Relaxed structures: Zn5S4Te

Hydrostatic pressure was applied to Zn5S4Te. The atoms and the lattice relaxed at each pressure.

Zn5S4Te (R3m), relaxed in HSE06 (our DFT code):
{"group": "R3m", "cell": {"a": 3.937, "c": 48.357}, "sites": [["S", "3a", 0, 0, 0.0487], ["S", "3a", 0, 0, 0.3183], ["S", "3a", 0, 0, 0.7791], ["S", "3a", 0, 0, 0.921], ["Te", "3a", 0, 0, 0.5157], ["Zn", "3a", 0, 0, 0], ["Zn", "3a", 0, 0, 0.2695], ["Zn", "3a", 0, 0, 0.4609], ["Zn", "3a", 0, 0, 0.7304], ["Zn", "3a", 0, 0, 0.8729]]}

Zn5S4Te (R3m), relaxed in r2SCAN+SOC (our DFT code):
{"group": "R3m", "cell": {"a": 3.914, "c": 48.057}, "sites": [["S", "3a", 0, 0, 0.0487], ["S", "3a", 0, 0, 0.3183], ["S", "3a", 0, 0, 0.7791], ["S", "3a", 0, 0, 0.9211], ["Te", "3a", 0, 0, 0.5157], ["Zn", "3a", 0, 0, 0], ["Zn", "3a", 0, 0, 0.2695], ["Zn", "3a", 0, 0, 0.4609], ["Zn", "3a", 0, 0, 0.7304], ["Zn", "3a", 0, 0, 0.873]]}

Zn5S4Te (R3m), relaxed in WC (SIESTA):
{"group": "R3m", "cell": {"a": 3.914, "c": 48.119}, "sites": [["S", "3a", 0, 0, 0.0487], ["S", "3a", 0, 0, 0.3185], ["S", "3a", 0, 0, 0.7788], ["S", "3a", 0, 0, 0.9215], ["Te", "3a", 0, 0, 0.5155], ["Zn", "3a", 0, 0, 0], ["Zn", "3a", 0, 0, 0.2697], ["Zn", "3a", 0, 0, 0.4603], ["Zn", "3a", 0, 0, 0.7302], ["Zn", "3a", 0, 0, 0.8736]]}

Zn5S4Te (R3m), at 1.5 GPa, relaxed in HSE06 (our DFT code):
{"group": "R3m", "cell": {"a": 3.908, "c": 48.036}, "sites": [["S", "3a", 0, 0, 0.0487], ["S", "3a", 0, 0, 0.3183], ["S", "3a", 0, 0, 0.7791], ["S", "3a", 0, 0, 0.9211], ["Te", "3a", 0, 0, 0.5156], ["Zn", "3a", 0, 0, 0], ["Zn", "3a", 0, 0, 0.2695], ["Zn", "3a", 0, 0, 0.4609], ["Zn", "3a", 0, 0, 0.7304], ["Zn", "3a", 0, 0, 0.873]]}

Zn5S4Te (R3m), at 1.5 GPa, relaxed in PBEsol (our DFT code):
{"group": "R3m", "cell": {"a": 3.859, "c": 47.465}, "sites": [["S", "3a", 0, 0, 0.0788], ["S", "3a", 0, 0, 0.2209], ["S", "3a", 0, 0, 0.6816], ["S", "3a", 0, 0, 0.9513], ["Te", "3a", 0, 0, 0.4845], ["Zn", "3a", 0, 0, 0.1268], ["Zn", "3a", 0, 0, 0.2696], ["Zn", "3a", 0, 0, 0.5392], ["Zn", "3a", 0, 0, 0.7305], ["Zn", "3a", 0, 0, 0]]}

Zn5S4Te (R3m), at 1.5 GPa, relaxed in r2SCAN (our DFT code):
{"group": "R3m", "cell": {"a": 3.886, "c": 47.739}, "sites": [["S", "3a", 0, 0, 0.0487], ["S", "3a", 0, 0, 0.3183], ["S", "3a", 0, 0, 0.7791], ["S", "3a", 0, 0, 0.9211], ["Te", "3a", 0, 0, 0.5156], ["Zn", "3a", 0, 0, 0], ["Zn", "3a", 0, 0, 0.2695], ["Zn", "3a", 0, 0, 0.4608], ["Zn", "3a", 0, 0, 0.7304], ["Zn", "3a", 0, 0, 0.8731]]}

Zn5S4Te (R3m), at 1.5 GPa, relaxed in r2SCAN+SOC (our DFT code):
{"group": "R3m", "cell": {"a": 3.886, "c": 47.747}, "sites": [["S", "3a", 0, 0, 0.0487], ["S", "3a", 0, 0, 0.3183], ["S", "3a", 0, 0, 0.7791], ["S", "3a", 0, 0, 0.9211], ["Te", "3a", 0, 0, 0.5156], ["Zn", "3a", 0, 0, 0], ["Zn", "3a", 0, 0, 0.2695], ["Zn", "3a", 0, 0, 0.4608], ["Zn", "3a", 0, 0, 0.7304], ["Zn", "3a", 0, 0, 0.8731]]}

Zn5S4Te (R3m), at 1.5 GPa, relaxed in WC (SIESTA):
{"group": "R3m", "cell": {"a": 3.888, "c": 47.813}, "sites": [["S", "3a", 0, 0, 0.0487], ["S", "3a", 0, 0, 0.3185], ["S", "3a", 0, 0, 0.7788], ["S", "3a", 0, 0, 0.9216], ["Te", "3a", 0, 0, 0.5154], ["Zn", "3a", 0, 0, 0], ["Zn", "3a", 0, 0, 0.2698], ["Zn", "3a", 0, 0, 0.4602], ["Zn", "3a", 0, 0, 0.7301], ["Zn", "3a", 0, 0, 0.8736]]}

Zn5S4Te (R3m), at 3 GPa, relaxed in HSE06 (our DFT code):
{"group": "R3m", "cell": {"a": 3.882, "c": 47.736}, "sites": [["S", "3a", 0, 0, 0.0788], ["S", "3a", 0, 0, 0.2209], ["S", "3a", 0, 0, 0.6817], ["S", "3a", 0, 0, 0.9513], ["Te", "3a", 0, 0, 0.4845], ["Zn", "3a", 0, 0, 0.1269], ["Zn", "3a", 0, 0, 0.2696], ["Zn", "3a", 0, 0, 0.5392], ["Zn", "3a", 0, 0, 0.7305], ["Zn", "3a", 0, 0, 0]]}

Zn5S4Te (R3m), at 3 GPa, relaxed in PBEsol (our DFT code):
{"group": "R3m", "cell": {"a": 3.834, "c": 47.187}, "sites": [["S", "3a", 0, 0, 0.0487], ["S", "3a", 0, 0, 0.3184], ["S", "3a", 0, 0, 0.7791], ["S", "3a", 0, 0, 0.9212], ["Te", "3a", 0, 0, 0.5154], ["Zn", "3a", 0, 0, 0], ["Zn", "3a", 0, 0, 0.2696], ["Zn", "3a", 0, 0, 0.4607], ["Zn", "3a", 0, 0, 0.7303], ["Zn", "3a", 0, 0, 0.8733]]}

Zn5S4Te (R3m), at 3 GPa, relaxed in r2SCAN (our DFT code):
{"group": "R3m", "cell": {"a": 3.861, "c": 47.455}, "sites": [["S", "3a", 0, 0, 0.0487], ["S", "3a", 0, 0, 0.3184], ["S", "3a", 0, 0, 0.7791], ["S", "3a", 0, 0, 0.9212], ["Te", "3a", 0, 0, 0.5155], ["Zn", "3a", 0, 0, 0], ["Zn", "3a", 0, 0, 0.2695], ["Zn", "3a", 0, 0, 0.4608], ["Zn", "3a", 0, 0, 0.7303], ["Zn", "3a", 0, 0, 0.8732]]}

Zn5S4Te (R3m), at 3 GPa, relaxed in r2SCAN+SOC (our DFT code):
{"group": "R3m", "cell": {"a": 3.861, "c": 47.462}, "sites": [["S", "3a", 0, 0, 0.0487], ["S", "3a", 0, 0, 0.3184], ["S", "3a", 0, 0, 0.7791], ["S", "3a", 0, 0, 0.9212], ["Te", "3a", 0, 0, 0.5155], ["Zn", "3a", 0, 0, 0], ["Zn", "3a", 0, 0, 0.2695], ["Zn", "3a", 0, 0, 0.4608], ["Zn", "3a", 0, 0, 0.7303], ["Zn", "3a", 0, 0, 0.8732]]}

Zn5S4Te (R3m), at 3 GPa, relaxed in WC (SIESTA):
{"group": "R3m", "cell": {"a": 3.858, "c": 47.591}, "sites": [["S", "3a", 0, 0, 0.0486], ["S", "3a", 0, 0, 0.3185], ["S", "3a", 0, 0, 0.7788], ["S", "3a", 0, 0, 0.9216], ["Te", "3a", 0, 0, 0.5152], ["Zn", "3a", 0, 0, 0], ["Zn", "3a", 0, 0, 0.2697], ["Zn", "3a", 0, 0, 0.4603], ["Zn", "3a", 0, 0, 0.7302], ["Zn", "3a", 0, 0, 0.8738]]}

Zn5S4Te (R3m), at 4.5 GPa, relaxed in HSE06 (our DFT code):
{"group": "R3m", "cell": {"a": 3.858, "c": 47.46}, "sites": [["S", "3a", 0, 0, 0.0788], ["S", "3a", 0, 0, 0.2209], ["S", "3a", 0, 0, 0.6816], ["S", "3a", 0, 0, 0.9513], ["Te", "3a", 0, 0, 0.4846], ["Zn", "3a", 0, 0, 0.1268], ["Zn", "3a", 0, 0, 0.2696], ["Zn", "3a", 0, 0, 0.5392], ["Zn", "3a", 0, 0, 0.7305], ["Zn", "3a", 0, 0, 0]]}

Zn5S4Te (R3m), at 4.5 GPa, relaxed in PBEsol (our DFT code):
{"group": "R3m", "cell": {"a": 3.811, "c": 46.929}, "sites": [["S", "3a", 0, 0, 0.0488], ["S", "3a", 0, 0, 0.3184], ["S", "3a", 0, 0, 0.779], ["S", "3a", 0, 0, 0.9213], ["Te", "3a", 0, 0, 0.5153], ["Zn", "3a", 0, 0, 0], ["Zn", "3a", 0, 0, 0.2696], ["Zn", "3a", 0, 0, 0.4606], ["Zn", "3a", 0, 0, 0.7303], ["Zn", "3a", 0, 0, 0.8734]]}

Zn5S4Te (R3m), at 4.5 GPa, relaxed in r2SCAN (our DFT code):
{"group": "R3m", "cell": {"a": 3.838, "c": 47.192}, "sites": [["S", "3a", 0, 0, 0.0488], ["S", "3a", 0, 0, 0.3184], ["S", "3a", 0, 0, 0.7791], ["S", "3a", 0, 0, 0.9212], ["Te", "3a", 0, 0, 0.5154], ["Zn", "3a", 0, 0, 0], ["Zn", "3a", 0, 0, 0.2695], ["Zn", "3a", 0, 0, 0.4607], ["Zn", "3a", 0, 0, 0.7303], ["Zn", "3a", 0, 0, 0.8732]]}

Zn5S4Te (R3m), at 4.5 GPa, relaxed in r2SCAN+SOC (our DFT code):
{"group": "R3m", "cell": {"a": 3.838, "c": 47.199}, "sites": [["S", "3a", 0, 0, 0.0487], ["S", "3a", 0, 0, 0.3184], ["S", "3a", 0, 0, 0.7791], ["S", "3a", 0, 0, 0.9212], ["Te", "3a", 0, 0, 0.5154], ["Zn", "3a", 0, 0, 0], ["Zn", "3a", 0, 0, 0.2695], ["Zn", "3a", 0, 0, 0.4607], ["Zn", "3a", 0, 0, 0.7303], ["Zn", "3a", 0, 0, 0.8732]]}

Zn5S4Te (R3m), at 4.5 GPa, relaxed in WC (SIESTA):
{"group": "R3m", "cell": {"a": 3.837, "c": 47.288}, "sites": [["S", "3a", 0, 0, 0.0783], ["S", "3a", 0, 0, 0.2212], ["S", "3a", 0, 0, 0.6814], ["S", "3a", 0, 0, 0.9513], ["Te", "3a", 0, 0, 0.4849], ["Zn", "3a", 0, 0, 0.1262], ["Zn", "3a", 0, 0, 0.2699], ["Zn", "3a", 0, 0, 0.5399], ["Zn", "3a", 0, 0, 0.7302], ["Zn", "3a", 0, 0, 0.9999]]}
